Relaxed structures: Nb2Co3Cu

Films of Nb2Co3Cu with (010) faces were cut to different thicknesses. Each has the bulk's composition, and bare surfaces. Indices refer to the conventional cell of the ordered crystal (Ama2). On the hexagonal axes of the simpler crystal in which Co and Cu aren't told apart, (010) is of the type {10-10}. The in-plane lattice was held at the bulk's, and all atoms relaxed.

Nb2Co3Cu (Ama2), spin-polarized, relaxed in PBEsol:
{"group": "Ama2", "cell": {"a": 7.737, "b": 8.225, "c": 4.709}, "sites": [["Co", "4a", 0, 0, 0.995], ["Co", "4b", 0.25, 0.1675, 0.0033], ["Co", "4b", 0.25, 0.4184, 0.2528], ["Cu", "4b", 0.25, 0.4151, 0.7569], ["Nb", "8c", 0.0632, 0.1677, 0.496]]}

The (010) surface of Nb2Co3Cu (Ama2), 4.1 Å film, spin-polarized, relaxed in r2SCAN:
12
Lattice="7.8386 0 0 0 4.9038 0 0 0 15.7587" pbc="T T F"
Co 5.879 2.298 6.542
Nb 4.355 0.021 6.721
Nb 7.403 0.021 6.721
Cu 1.96 1.251 7.029
Co 1.96 3.738 7.372
Co 0 2.479 7.879
Co 3.919 2.479 7.879
Co 5.879 3.738 8.387
Cu 5.879 1.251 8.73
Nb 0.435 0.021 9.038
Nb 3.484 0.021 9.038
Co 1.96 2.298 9.217

The (010) surface of Nb2Co3Cu (Ama2), 4.1 Å film, spin-polarized, relaxed in PBEsol:
12
Lattice="7.7375 0 0 0 4.709 0 0 0 15.7587" pbc="T T F"
Co 5.803 2.174 6.565
Nb 4.325 4.707 6.705
Nb 7.282 4.707 6.705
Cu 1.934 1.265 6.923
Co 1.934 3.654 7.423
Co 0 2.328 7.879
Co 3.869 2.328 7.879
Co 5.803 3.654 8.335
Cu 5.803 1.265 8.836
Nb 0.456 4.707 9.054
Nb 3.413 4.707 9.054
Co 1.934 2.174 9.194

The (010) surface of Nb2Co3Cu (Ama2), 8.2 Å film, spin-polarized, relaxed in r2SCAN:
24
Lattice="7.8386 0 0 0 4.9038 0 0 0 19.8717" pbc="T T F"
Co 5.879 2.544 6.548
Nb 4.439 0.026 6.678
Nb 7.319 0.026 6.678
Cu 1.96 1.126 7.083
Co 1.96 3.624 7.202
Co 3.922 2.467 7.751
Co 7.836 2.467 7.751
Cu 5.879 1.246 8.635
Co 5.879 3.704 8.622
Co 1.96 2.404 9.204
Nb 0.442 4.894 9.214
Nb 3.477 4.894 9.214
Nb 4.362 2.442 10.658
Nb 7.396 2.442 10.658
Co 5.879 4.856 10.668
Cu 1.96 3.698 11.237
Co 1.96 1.252 11.25
Co 0.002 0.015 12.121
Co 3.917 0.015 12.121
Co 5.879 1.172 12.67
Cu 5.879 3.578 12.789
Nb 0.52 2.478 13.194
Nb 3.4 2.478 13.194
Co 1.96 0.092 13.324

The (010) surface of Nb2Co3Cu (Ama2), 8.2 Å film, spin-polarized, relaxed in PBEsol:
24
Lattice="7.7375 0 0 0 4.709 0 0 0 19.8717" pbc="T T F"
Co 5.803 2.283 6.491
Nb 4.366 4.618 6.703
Nb 7.24 4.618 6.703
Cu 1.934 1.237 7.027
Co 1.934 3.67 7.419
Co 0.004 2.35 7.846
Co 3.865 2.35 7.846
Co 5.803 3.542 8.475
Cu 5.803 1.174 8.628
Nb 0.489 0.078 9.267
Nb 3.38 0.078 9.267
Co 1.934 2.255 9.25
Nb 4.357 2.433 10.605
Nb 7.249 2.433 10.605
Co 5.803 4.609 10.621
Cu 1.934 3.528 11.244
Co 1.934 1.188 11.396
Co 3.873 4.705 12.026
Co 7.733 4.705 12.026
Co 5.803 1.315 12.453
Cu 5.803 3.591 12.845
Nb 0.498 2.264 13.169
Nb 3.371 2.264 13.169
Co 1.934 4.637 13.381

The (010) surface of Nb2Co3Cu (Ama2), 12.3 Å film, spin-polarized, relaxed in r2SCAN:
36
Lattice="7.8386 0 0 0 4.9038 0 0 0 23.9848" pbc="T T F"
Co 5.879 2.546 6.519
Nb 4.432 0.011 6.667
Nb 7.325 0.011 6.667
Cu 1.96 1.124 7.068
Co 1.96 3.621 7.203
Co 3.921 2.465 7.739
Co 7.837 2.465 7.739
Cu 5.879 1.243 8.597
Co 5.879 3.704 8.605
Co 1.96 2.387 9.204
Nb 0.441 4.898 9.214
Nb 3.479 4.898 9.214
Nb 4.377 2.459 10.601
Nb 7.381 2.459 10.601
Co 5.879 0.005 10.652
Co 1.96 1.241 11.27
Cu 1.96 3.654 11.254
Co 0 0.041 11.992
Co 3.919 0.041 11.992
Co 5.879 1.241 12.715
Cu 5.879 3.654 12.731
Co 1.96 0.005 13.332
Nb 0.457 2.459 13.384
Nb 3.462 2.459 13.384
Co 5.879 2.387 14.781
Nb 4.36 4.898 14.77
Nb 7.398 4.898 14.77
Cu 1.96 1.243 15.387
Co 1.96 3.704 15.38
Co 0.002 2.465 16.246
Co 3.918 2.465 16.246
Co 5.879 3.621 16.782
Cu 5.879 1.124 16.917
Nb 0.513 0.011 17.318
Nb 3.406 0.011 17.318
Co 1.96 2.546 17.466

The (010) surface of Nb2Co3Cu (Ama2), 12.3 Å film, spin-polarized, relaxed in PBEsol:
36
Lattice="7.7375 0 0 0 4.709 0 0 0 23.9848" pbc="T T F"
Co 5.803 2.271 6.49
Nb 4.359 4.626 6.713
Nb 7.248 4.626 6.713
Cu 1.934 1.244 7.023
Co 1.934 3.674 7.391
Co 0.006 2.363 7.83
Co 3.862 2.363 7.83
Co 5.803 3.553 8.473
Cu 5.803 1.191 8.628
Co 1.934 2.273 9.24
Nb 0.488 0.062 9.286
Nb 3.38 0.062 9.286
Nb 4.345 2.388 10.626
Nb 7.261 2.388 10.626
Co 5.803 4.638 10.602
Cu 1.934 3.493 11.27
Co 1.934 1.168 11.375
Co 0 0.001 11.992
Co 3.869 0.001 11.992
Co 5.803 1.168 12.61
Cu 5.803 3.493 12.714
Nb 0.477 2.388 13.359
Nb 3.392 2.388 13.359
Co 1.934 4.638 13.382
Nb 4.357 0.062 14.699
Nb 7.249 0.062 14.699
Co 5.803 2.273 14.744
Cu 1.934 1.191 15.357
Co 1.934 3.553 15.512
Co 3.875 2.363 16.155
Co 7.731 2.363 16.155
Co 5.803 3.674 16.593
Cu 5.803 1.244 16.962
Nb 0.49 4.626 17.271
Nb 3.379 4.626 17.271
Co 1.934 2.271 17.495
